Relaxed structures: PbSnTe2

In PbSnTe2, every Te atom was replaced by S or Se. Each began in the structure of PbSnTe2, and the atoms and the lattice relaxed within its symmetry.

PbSnTe2 (R-3m), relaxed in LDA (GPAW):
{"group": "R-3m", "cell": {"a": 4.447, "c": 21.815}, "sites": [["Pb", "3a", 0, 0, 0], ["Sn", "3b", 0, 0, 0.5], ["Te", "6c", 0, 0, 0.2474]]}

PbSnS2 (R-3m), relaxed in LDA (GPAW):
{"group": "R-3m", "cell": {"a": 4.071, "c": 19.956}, "sites": [["Pb", "3a", 0, 0, 0], ["S", "6c", 0, 0, 0.247], ["Sn", "3b", 0, 0, 0.5]]}

PbSnSe2 (R-3m), relaxed in LDA (GPAW):
{"group": "R-3m", "cell": {"a": 4.212, "c": 20.66}, "sites": [["Pb", "3a", 0, 0, 0], ["Se", "6c", 0, 0, 0.2473], ["Sn", "3b", 0, 0, 0.5]]}
